Relaxed structures: SnO2

In SnO2, one Sn atom in 8 was replaced by Mo or Au. All runs used one cell of 24 atoms, in which the atoms and the lattice relaxed.

SnO2 (Pbcn), relaxed in revPBE0 (our DFT code):
{"group": "Pbcn", "cell": {"a": 4.74, "b": 5.759, "c": 5.243}, "sites": [["O", "8d", 0.2285, 0.1093, 0.0795], ["Sn", "4c", 0, 0.1643, 0.75]]}

Mo substituting for Sn in SnO2 (Pbcn), 1 in 8, spin-polarized, relaxed in HSE06 (our DFT code):
24
Lattice="-4.6869 0 5.2234 4.7274 0 5.2599 -4.7071 5.7134 -0.0183" pbc="T T T"
Sn -2.349 1.918 1.301
Sn -4.711 4.794 1.298
O -1.065 0.641 2.196
O -1.273 3.498 2.189
O -3.431 2.246 3.024
O -3.651 5.105 3.051
Mo 0.015 0.921 3.931
Sn -2.341 3.794 3.915
O -5.953 2.246 4.802
O -1.261 2.177 4.783
O -5.733 5.105 4.775
O -1.06 5.08 4.822
O -3.597 0.622 5.634
O -3.402 3.477 5.648
O 1.095 0.641 5.666
O 1.303 3.498 5.674
Sn -2.328 1.919 6.543
Sn -4.673 4.794 6.528
O -1.254 3.477 7.438
O -1.059 0.622 7.452
O -3.395 2.177 8.303
O -3.596 5.08 8.264
Sn 0.035 0.935 9.173
Sn -2.316 3.794 9.171

Mo substituting for Sn in SnO2 (Pbcn), 1 in 8, spin-polarized, relaxed in PBEsol (our DFT code):
24
Lattice="-4.703 0 5.2459 4.7495 0 5.2878 -4.7262 5.7386 -0.0209" pbc="T T T"
Sn -2.357 1.915 1.306
Sn -4.726 4.806 1.305
O -1.063 0.638 2.244
O -1.268 3.496 2.203
O -3.455 2.275 3.027
O -3.662 5.153 3.065
Sn -2.348 3.822 3.928
Mo 0.017 0.933 3.95
O -1.252 2.179 4.79
O -5.963 2.275 4.832
O -5.756 5.153 4.793
O -1.073 5.121 4.859
O -3.6 0.608 5.653
O 1.097 0.638 5.656
O -3.419 3.476 5.666
O 1.303 3.496 5.698
Sn -2.334 1.92 6.573
Sn -4.692 4.806 6.553
O -1.068 0.608 7.493
O -1.249 3.476 7.48
O -3.595 5.121 8.287
O -3.417 2.179 8.356
Sn 0.041 0.947 9.217
Sn -2.32 3.822 9.218

Mo substituting for Sn in SnO2 (Pbcn), 1 in 8, spin-polarized, relaxed in r2SCAN (our DFT code):
24
Lattice="-4.6945 0 5.2415 4.734 0 5.2771 -4.7143 5.7257 -0.0178" pbc="T T T"
Sn -2.352 1.92 1.306
Sn -4.717 4.802 1.3
O -1.069 0.636 2.204
O -1.271 3.498 2.199
O -3.44 2.256 3.032
O -3.652 5.12 3.058
Mo 0.015 0.926 3.944
Sn -2.345 3.804 3.928
O -1.259 2.19 4.802
O -5.959 2.256 4.821
O -5.747 5.12 4.795
O -1.067 5.097 4.84
O -3.596 0.618 5.65
O 1.098 0.636 5.685
O -3.414 3.48 5.665
O 1.3 3.498 5.69
Sn -2.332 1.924 6.565
Sn -4.682 4.802 6.553
O -1.069 0.618 7.48
O -1.251 3.48 7.466
O -3.406 2.19 8.329
O -3.598 5.097 8.291
Sn 0.034 0.939 9.204
Sn -2.32 3.804 9.203

Mo substituting for Sn in SnO2 (Pbcn), 1 in 8, spin-polarized, relaxed in BEEF-vdW (VASP):
24
Lattice="-4.7629 0 5.3219 4.8104 0 5.3648 -4.7866 5.8302 -0.0214" pbc="T T T"
Sn -2.387 1.952 1.325
Sn -4.789 4.888 1.324
O -1.286 3.56 2.232
O -1.078 0.653 2.268
O -3.494 2.303 3.074
O -3.711 5.227 3.109
Mo 0.018 0.948 4.008
Sn -2.378 3.88 3.984
O -1.268 2.208 4.859
O -6.044 2.303 4.898
O -5.826 5.227 4.864
O -1.083 5.194 4.925
O -3.651 0.626 5.738
O 1.114 0.653 5.747
O -3.457 3.537 5.751
O 1.322 3.56 5.783
Sn -4.748 4.888 6.648
Sn -2.364 1.953 6.668
O -1.076 0.626 7.599
O -1.27 3.537 7.586
O -3.644 5.194 8.412
O -3.46 2.208 8.478
Sn 0.042 0.958 9.351
Sn -2.349 3.88 9.353

Mo substituting for Sn in SnO2 (Pbcn), 1 in 8, spin-polarized, relaxed in r2SCAN+D3(BJ) (our DFT code):
24
Lattice="-4.6829 0 5.2304 4.722 0 5.2657 -4.7025 5.712 -0.0177" pbc="T T T"
Sn -2.346 1.914 1.303
Sn -4.705 4.788 1.298
O -1.068 0.632 2.2
O -1.265 3.486 2.195
O -3.434 2.253 3.025
O -3.64 5.11 3.051
Mo 0.015 0.925 3.936
Sn -2.339 3.796 3.92
O -1.254 2.188 4.793
O -5.942 2.253 4.812
O -5.735 5.11 4.786
O -1.066 5.087 4.831
O -3.585 0.613 5.637
O 1.098 0.632 5.672
O -3.408 3.469 5.652
O 1.294 3.486 5.677
Sn -4.671 4.788 6.539
Sn -2.327 1.918 6.551
O -1.069 0.613 7.466
O -1.246 3.469 7.451
O -3.399 2.188 8.309
O -3.588 5.087 8.272
Sn 0.034 0.938 9.184
Sn -2.314 3.796 9.183

Mo substituting for Sn in SnO2 (Pbcn), 1 in 8, spin-polarized, relaxed in revPBE0 (our DFT code):
24
Lattice="-4.7035 0 5.24 4.7453 0 5.2776 -4.7244 5.7349 -0.0188" pbc="T T T"
Sn -2.357 1.925 1.305
Sn -4.728 4.814 1.301
O -1.067 0.645 2.2
O -1.279 3.513 2.195
O -3.441 2.252 3.034
O -3.664 5.121 3.061
Mo 0.016 0.923 3.944
Sn -2.349 3.806 3.928
O -1.266 2.185 4.799
O -5.976 2.252 4.816
O -5.753 5.121 4.79
O -1.062 5.097 4.836
O -3.61 0.627 5.653
O 1.099 0.645 5.689
O -3.414 3.492 5.667
O 1.31 3.513 5.694
Sn -4.69 4.814 6.549
Sn -2.336 1.929 6.564
O -1.062 0.627 7.475
O -1.258 3.492 7.461
O -3.406 2.185 8.329
O -3.611 5.097 8.292
Sn 0.037 0.937 9.203
Sn -2.323 3.806 9.201

Au substituting for Sn in SnO2 (Pbcn), 1 in 8, spin-polarized, relaxed in HSE06 (our DFT code):
24
Lattice="-4.6422 0 5.2363 4.7537 0 5.3368 -4.698 5.6981 -0.0503" pbc="T T T"
Sn -2.335 1.938 1.296
Sn -4.72 4.777 1.255
O -1.121 0.58 2.128
O -1.263 3.5 2.188
O -3.387 2.262 3.045
O -3.603 5.11 3.016
Sn -2.284 3.78 3.945
Au 0.042 0.869 3.965
O -5.925 2.262 4.785
O -5.71 5.11 4.813
O -1.019 5.071 4.838
O -1.163 2.223 4.862
O -3.564 0.622 5.644
O -3.347 3.447 5.669
O 1.347 3.5 5.742
O 1.205 0.58 5.802
Sn -2.279 1.877 6.583
Sn -4.593 4.777 6.574
O -0.994 0.622 7.522
O -1.212 3.447 7.498
O -3.395 2.223 8.304
O -3.539 5.071 8.328
Sn -2.275 3.78 9.221
Sn 0.098 0.947 9.251

Au substituting for Sn in SnO2 (Pbcn), 1 in 8, spin-polarized, relaxed in PBEsol (our DFT code):
24
Lattice="-4.6664 0 5.2563 4.7803 0 5.3588 -4.7234 5.7148 -0.0513" pbc="T T T"
Sn -2.347 1.931 1.301
Sn -4.745 4.779 1.262
O -1.139 0.563 2.165
O -1.264 3.493 2.202
O -3.414 2.286 3.047
O -3.606 5.145 3.014
Au 0.043 0.885 3.981
Sn -2.296 3.802 3.961
O -5.947 2.286 4.812
O -5.755 5.145 4.844
O -1.152 2.254 4.895
O -1.032 5.103 4.87
O -3.579 0.606 5.658
O -3.373 3.436 5.682
O 1.224 0.563 5.796
O 1.349 3.493 5.759
Sn -2.291 1.867 6.609
Sn -4.617 4.779 6.597
O -1.208 3.436 7.535
O -1.002 0.606 7.559
O -3.429 2.254 8.323
O -3.549 5.103 8.348
Sn 0.1 0.96 9.288
Sn -2.285 3.802 9.257

Au substituting for Sn in SnO2 (Pbcn), 1 in 8, spin-polarized, relaxed in r2SCAN (our DFT code):
24
Lattice="-4.656 0 5.2523 4.7653 0 5.3509 -4.7107 5.7097 -0.0493" pbc="T T T"
Sn -2.342 1.94 1.301
Sn -4.733 4.783 1.258
O -1.136 0.57 2.134
O -1.262 3.499 2.198
O -3.603 5.122 3.015
O -3.4 2.271 3.053
Au 0.041 0.88 3.976
Sn -2.293 3.792 3.957
O -5.94 2.271 4.801
O -5.736 5.122 4.839
O -1.164 2.246 4.887
O -1.026 5.087 4.853
O -3.573 0.617 5.659
O -3.363 3.447 5.683
O 1.218 0.57 5.818
O 1.344 3.499 5.754
Sn -2.287 1.877 6.602
Sn -4.606 4.783 6.596
O -1.001 0.617 7.546
O -1.211 3.447 7.522
O -3.41 2.246 8.318
O -3.548 5.087 8.351
Sn -2.281 3.792 9.248
Sn 0.096 0.952 9.278

Au substituting for Sn in SnO2 (Pbcn), 1 in 8, spin-polarized, relaxed in BEEF-vdW (VASP):
24
Lattice="-4.7258 0 5.3412 4.8419 0 5.4461 -4.7839 5.812 -0.0524" pbc="T T T"
Sn -2.377 1.973 1.322
Sn -4.807 4.869 1.276
O -1.162 0.572 2.174
O -1.281 3.56 2.237
O -3.451 2.313 3.103
O -3.651 5.216 3.057
Au 0.044 0.895 4.045
Sn -2.327 3.859 4.026
O -6.03 2.313 4.883
O -5.829 5.216 4.929
O -1.04 5.18 4.938
O -1.176 2.296 4.981
O -3.628 0.627 5.753
O -3.417 3.506 5.777
O 1.249 0.572 5.917
O 1.368 3.56 5.854
Sn -2.319 1.908 6.716
Sn -4.673 4.869 6.71
O -1.011 0.627 7.678
O -1.222 3.506 7.655
O -3.463 2.296 8.451
O -3.599 5.18 8.494
Sn 0.102 0.97 9.439
Sn -2.312 3.859 9.406

Au substituting for Sn in SnO2 (Pbcn), 1 in 8, spin-polarized, relaxed in r2SCAN+D3(BJ) (our DFT code):
24
Lattice="-4.6447 0 5.24 4.753 0 5.3378 -4.6988 5.695 -0.0489" pbc="T T T"
Sn -2.336 1.933 1.298
Sn -4.721 4.768 1.256
O -1.135 0.565 2.132
O -1.257 3.487 2.194
O -3.394 2.268 3.044
O -3.591 5.112 3.006
Sn -2.288 3.785 3.947
Au 0.041 0.881 3.967
O -5.922 2.268 4.791
O -5.725 5.112 4.829
O -1.026 5.077 4.843
O -1.158 2.244 4.876
O -3.562 0.613 5.645
O -3.357 3.435 5.668
O 1.338 3.487 5.739
O 1.217 0.565 5.802
Sn -2.282 1.87 6.587
Sn -4.595 4.768 6.58
O -1.001 0.613 7.529
O -1.206 3.435 7.505
O -3.405 2.244 8.297
O -3.537 5.077 8.33
Sn -2.275 3.785 9.226
Sn 0.095 0.951 9.256
